Computed properties of Nb4VC5 (R-3m)

Nb4VC5 was derived from Ta4VC5 (R-3m; itself made from TaC by substitution) by replacing Ta by Nb.

The geometry is from PBEsol (420 eV cutoff) under symmetry constraints. Values from the machine-learned potential PET-OMAD-S follow a separate relaxation.

Computing times, on virtual CPUs of a shared Intel Xeon (Granite Rapids) server
Method | k-points | One run
PBEsol | 11×11×11 | 1.8 min on 1 CPU
PET-OMAD-S | n/a | under 1 s on 1 CPU
One run is the wall time to compute the 10-atom cell from scratch, at fixed geometry with those k-points, plus any analysis of its bands, orbitals and charges, which differs between methods.

The density of states is a broadened average over interpolated bands, and can be 20% or more from the value at the Fermi level itself. The formation energy's elemental references include diamond-cubic C.

Property | PBEsol | PET-OMAD-S
Formation energy (eV/atom) | −0.587 | −0.584
Volume per atom (Å³) | 10.58 | 10.57
Bulk modulus (GPa) | n/a | 274
Density of states at E_F (states/eV per atom) | 0.42 | n/a

It has no band gap in PBEsol, and the states at the Fermi level are mainly Nb d, V d and C p.

At 0 K, PET-OMAD-S finds no imaginary vibration in a supercell of 40 atoms.

The crystal is trigonal (R-3m). Its primitive cell in fractional coordinates:
a, b, c = 3.111, 3.111, 12.747 Å; α, β, γ = 90°, 97.01°, 120°
C 0.8038 0.9019 0.7057
C 0 0.5 0.5
C 0.1962 0.0981 0.2943
C 0.3931 0.6965 0.0896
C 0.6069 0.3035 0.9104
V 0 0 0
Nb 0.2058 0.6029 0.8086
Nb 0.4012 0.2006 0.6017
Nb 0.5988 0.7994 0.3983
Nb 0.7942 0.3971 0.1914